Relaxed structures: MgTe

In MgTe, a fraction x of the Mg atoms was replaced by Cd. Every composition used one cell of 12 atoms with 6 of these sites, and the atoms and the lattice relaxed.

Mg5CdTe6 (Pm), relaxed in HSE06 (our DFT code):
{"group": "Pm", "cell": {"a": 7.94, "b": 4.589, "c": 11.513, "beta": 103.3}, "sites": [["Cd", "1a", 0.0004, 0, 0], ["Mg", "1a", 0.2223, 0, 0.6654], ["Mg", "1a", 0.4451, 0, 0.3333], ["Mg", "1b", 0.4994, 0.5, 0.0012], ["Mg", "1b", 0.7214, 0.5, 0.6644], ["Mg", "1b", 0.9442, 0.5, 0.3342], ["Te", "1a", 0.0845, 0, 0.254], ["Te", "1a", 0.3095, 0, 0.9157], ["Te", "1a", 0.528, 0, 0.5834], ["Te", "1b", 0.0285, 0.5, 0.5845], ["Te", "1b", 0.5837, 0.5, 0.2512], ["Te", "1b", 0.8003, 0.5, 0.9142]]}

Mg5CdTe6 (Pm), relaxed in PBEsol (our DFT code):
{"group": "Pm", "cell": {"a": 7.898, "b": 4.568, "c": 11.451, "beta": 103.33}, "sites": [["Cd", "1a", 0.0002, 0, 0.9998], ["Mg", "1a", 0.222, 0, 0.6655], ["Mg", "1a", 0.4449, 0, 0.3336], ["Mg", "1b", 0.4991, 0.5, 0.0014], ["Mg", "1b", 0.7223, 0.5, 0.6649], ["Mg", "1b", 0.9441, 0.5, 0.3332], ["Te", "1a", 0.0841, 0, 0.2526], ["Te", "1a", 0.3081, 0, 0.916], ["Te", "1a", 0.5284, 0, 0.5841], ["Te", "1b", 0.0287, 0.5, 0.5839], ["Te", "1b", 0.5833, 0.5, 0.2515], ["Te", "1b", 0.802, 0.5, 0.9153]]}

Mg5CdTe6 (Pm), relaxed in r2SCAN (our DFT code):
{"group": "Pm", "cell": {"a": 7.938, "b": 4.589, "c": 11.523, "beta": 103.3}, "sites": [["Cd", "1a", 0.0006, 0, 0.0001], ["Mg", "1a", 0.2222, 0, 0.6655], ["Mg", "1a", 0.4452, 0, 0.3336], ["Mg", "1b", 0.4992, 0.5, 0.0014], ["Mg", "1b", 0.7218, 0.5, 0.6646], ["Mg", "1b", 0.944, 0.5, 0.334], ["Te", "1a", 0.0844, 0, 0.2539], ["Te", "1a", 0.3094, 0, 0.9155], ["Te", "1a", 0.5282, 0, 0.5835], ["Te", "1b", 0.0286, 0.5, 0.5843], ["Te", "1b", 0.5834, 0.5, 0.2511], ["Te", "1b", 0.8002, 0.5, 0.9142]]}

Mg5CdTe6 (Pm), relaxed in PBEsol+D3(BJ) (SIESTA):
{"group": "Pm", "cell": {"a": 7.856, "b": 4.544, "c": 11.384, "beta": 103.34}, "sites": [["Cd", "1a", 0.0007, 0, 0.9999], ["Mg", "1a", 0.2219, 0, 0.6653], ["Mg", "1a", 0.4448, 0, 0.3335], ["Mg", "1b", 0.499, 0.5, 0.0015], ["Mg", "1b", 0.7223, 0.5, 0.6648], ["Mg", "1b", 0.9439, 0.5, 0.333], ["Te", "1a", 0.0841, 0, 0.253], ["Te", "1a", 0.3088, 0, 0.9159], ["Te", "1a", 0.5286, 0, 0.5842], ["Te", "1b", 0.0287, 0.5, 0.5839], ["Te", "1b", 0.5832, 0.5, 0.2515], ["Te", "1b", 0.8014, 0.5, 0.9152]]}

MgCd2Te3 (Pm), relaxed in HSE06 (our DFT code):
{"group": "Pm", "cell": {"a": 7.991, "b": 4.621, "c": 11.626, "beta": 103.3}, "sites": [["Cd", "1a", 0.221, 0, 0.6658], ["Cd", "1a", 0.445, 0, 0.3346], ["Cd", "1a", 0.999, 0, 0.0013], ["Cd", "1b", 0.501, 0.5, 0], ["Mg", "1b", 0.7219, 0.5, 0.6653], ["Mg", "1b", 0.9457, 0.5, 0.3334], ["Te", "1a", 0.081, 0, 0.2528], ["Te", "1a", 0.3049, 0, 0.9167], ["Te", "1a", 0.5319, 0, 0.5863], ["Te", "1b", 0.0235, 0.5, 0.5812], ["Te", "1b", 0.5875, 0.5, 0.2513], ["Te", "1b", 0.8049, 0.5, 0.913]]}

MgCd2Te3 (Pm), relaxed in PBEsol (our DFT code):
{"group": "Pm", "cell": {"a": 7.916, "b": 4.582, "c": 11.526, "beta": 103.33}, "sites": [["Cd", "1a", 0.2216, 0, 0.6665], ["Cd", "1a", 0.4446, 0, 0.3342], ["Cd", "1a", 0.9991, 0, 0.0007], ["Cd", "1b", 0.5005, 0.5, 0.0003], ["Mg", "1b", 0.7218, 0.5, 0.6654], ["Mg", "1b", 0.9461, 0.5, 0.3332], ["Te", "1a", 0.0818, 0, 0.2515], ["Te", "1a", 0.3051, 0, 0.9168], ["Te", "1a", 0.5302, 0, 0.5853], ["Te", "1b", 0.0256, 0.5, 0.5822], ["Te", "1b", 0.5859, 0.5, 0.2511], ["Te", "1b", 0.8048, 0.5, 0.9142]]}

MgCd2Te3 (Pm), relaxed in r2SCAN (our DFT code):
{"group": "Pm", "cell": {"a": 7.983, "b": 4.62, "c": 11.627, "beta": 103.31}, "sites": [["Cd", "1a", 0.2214, 0, 0.666], ["Cd", "1a", 0.4447, 0, 0.3344], ["Cd", "1a", 0.9989, 0, 0.0014], ["Cd", "1b", 0.501, 0.5, 0.0001], ["Mg", "1b", 0.7219, 0.5, 0.6653], ["Mg", "1b", 0.9459, 0.5, 0.3336], ["Te", "1a", 0.0807, 0, 0.2527], ["Te", "1a", 0.3048, 0, 0.9168], ["Te", "1a", 0.532, 0, 0.5861], ["Te", "1b", 0.0238, 0.5, 0.5813], ["Te", "1b", 0.5873, 0.5, 0.2511], ["Te", "1b", 0.8048, 0.5, 0.9128]]}

MgCd2Te3 (Pm), relaxed in mBEEF (VASP):
{"group": "Pm", "cell": {"a": 7.985, "b": 4.619, "c": 11.648, "beta": 103.3}, "sites": [["Cd", "1a", 0.2217, 0, 0.6673], ["Cd", "1a", 0.4452, 0, 0.3346], ["Cd", "1a", 0.9971, 0, 0.001], ["Cd", "1b", 0.5011, 0.5, 0.0007], ["Mg", "1b", 0.7221, 0.5, 0.6645], ["Mg", "1b", 0.9467, 0.5, 0.3337], ["Te", "1a", 0.0806, 0, 0.2524], ["Te", "1a", 0.3044, 0, 0.9174], ["Te", "1a", 0.5322, 0, 0.5861], ["Te", "1b", 0.0239, 0.5, 0.5809], ["Te", "1b", 0.5886, 0.5, 0.2514], ["Te", "1b", 0.8036, 0.5, 0.9117]]}

MgCd2Te3 (Pm), relaxed in PBEsol+D3(BJ) (SIESTA):
{"group": "Pm", "cell": {"a": 7.866, "b": 4.555, "c": 11.455, "beta": 103.37}, "sites": [["Cd", "1a", 0.222, 0, 0.6667], ["Cd", "1a", 0.4441, 0, 0.3341], ["Cd", "1a", 0.9987, 0, 0.001], ["Cd", "1b", 0.5009, 0.5, 0.0004], ["Mg", "1b", 0.722, 0.5, 0.665], ["Mg", "1b", 0.9461, 0.5, 0.3333], ["Te", "1a", 0.0809, 0, 0.2519], ["Te", "1a", 0.305, 0, 0.9172], ["Te", "1a", 0.5311, 0, 0.5856], ["Te", "1b", 0.0254, 0.5, 0.5818], ["Te", "1b", 0.5863, 0.5, 0.2512], ["Te", "1b", 0.8045, 0.5, 0.9133]]}

MgCd5Te6 (Pm), relaxed in HSE06 (our DFT code):
{"group": "Pm", "cell": {"a": 8.013, "b": 4.63, "c": 11.66, "beta": 103.25}, "sites": [["Cd", "1a", 0.2227, 0, 0.6664], ["Cd", "1a", 0.4451, 0, 0.335], ["Cd", "1a", 0.9987, 0, 0.9993], ["Cd", "1b", 0.501, 0.5, 0.9996], ["Cd", "1b", 0.945, 0.5, 0.3346], ["Mg", "1b", 0.7209, 0.5, 0.6657], ["Te", "1a", 0.0834, 0, 0.2502], ["Te", "1a", 0.3056, 0, 0.9166], ["Te", "1a", 0.5321, 0, 0.586], ["Te", "1b", 0.0249, 0.5, 0.5851], ["Te", "1b", 0.5834, 0.5, 0.2502], ["Te", "1b", 0.8044, 0.5, 0.9129]]}

MgCd5Te6 (Pm), relaxed in PBEsol (our DFT code):
{"group": "Pm", "cell": {"a": 7.928, "b": 4.585, "c": 11.544, "beta": 103.27}, "sites": [["Cd", "1a", 0.2231, 0, 0.6667], ["Cd", "1a", 0.4445, 0, 0.3344], ["Cd", "1a", 0.999, 0, 0.9997], ["Cd", "1b", 0.5008, 0.5, 0.9999], ["Cd", "1b", 0.945, 0.5, 0.3345], ["Mg", "1b", 0.7211, 0.5, 0.6657], ["Te", "1a", 0.0829, 0, 0.2501], ["Te", "1a", 0.3055, 0, 0.9167], ["Te", "1a", 0.5306, 0, 0.5849], ["Te", "1b", 0.0267, 0.5, 0.5847], ["Te", "1b", 0.5832, 0.5, 0.2502], ["Te", "1b", 0.8048, 0.5, 0.9141]]}

MgCd5Te6 (Pm), relaxed in r2SCAN (our DFT code):
{"group": "Pm", "cell": {"a": 8.004, "b": 4.628, "c": 11.656, "beta": 103.26}, "sites": [["Cd", "1a", 0.2231, 0, 0.6663], ["Cd", "1a", 0.4449, 0, 0.335], ["Cd", "1a", 0.9987, 0, 0.9996], ["Cd", "1b", 0.501, 0.5, 0.9996], ["Cd", "1b", 0.9448, 0.5, 0.3348], ["Mg", "1b", 0.721, 0.5, 0.6658], ["Te", "1a", 0.0831, 0, 0.2502], ["Te", "1a", 0.3055, 0, 0.9165], ["Te", "1a", 0.5325, 0, 0.5859], ["Te", "1b", 0.0252, 0.5, 0.5851], ["Te", "1b", 0.583, 0.5, 0.25], ["Te", "1b", 0.8045, 0.5, 0.9128]]}

MgCd5Te6 (Pm), relaxed in PBEsol+D3(BJ) (SIESTA):
{"group": "Pm", "cell": {"a": 7.876, "b": 4.556, "c": 11.472, "beta": 103.28}, "sites": [["Cd", "1a", 0.2238, 0, 0.6668], ["Cd", "1a", 0.4439, 0, 0.3346], ["Cd", "1a", 0.9986, 0, 0.9998], ["Cd", "1b", 0.5012, 0.5, 0.9999], ["Cd", "1b", 0.9447, 0.5, 0.3348], ["Mg", "1b", 0.7213, 0.5, 0.6653], ["Te", "1a", 0.0823, 0, 0.25], ["Te", "1a", 0.3056, 0, 0.917], ["Te", "1a", 0.5318, 0, 0.5852], ["Te", "1b", 0.0267, 0.5, 0.5849], ["Te", "1b", 0.5827, 0.5, 0.2502], ["Te", "1b", 0.8046, 0.5, 0.9132]]}

CdTe (started in R3m), relaxed in mBEEF (VASP):
{"group": "Cm", "cell": {"a": 8.039, "b": 4.634, "c": 11.72, "beta": 103.23}, "sites": [["Cd", "2a", 0.0003, 0, 0.0003], ["Cd", "2a", 0.0556, 0.5, 0.6665], ["Cd", "2a", 0.277, 0.5, 0.3323], ["Te", "2a", 0.1949, 0.5, 0.0835], ["Te", "2a", 0.4166, 0.5, 0.7503], ["Te", "2a", 0.4721, 0, 0.4164]]}

CdTe (started in R3m), relaxed in PBEsol+D3(BJ) (SIESTA):
{"group": "Cm", "cell": {"a": 7.884, "b": 4.558, "c": 11.495, "beta": 103.25}, "sites": [["Cd", "2a", 0.2234, 0, 0.6671], ["Cd", "2a", 0.4437, 0, 0.3338], ["Cd", "2a", 0.5, 0.5, 0.0001], ["Te", "2a", 0.0289, 0.5, 0.5835], ["Te", "2a", 0.0823, 0, 0.2499], ["Te", "2a", 0.3054, 0, 0.9164]]}
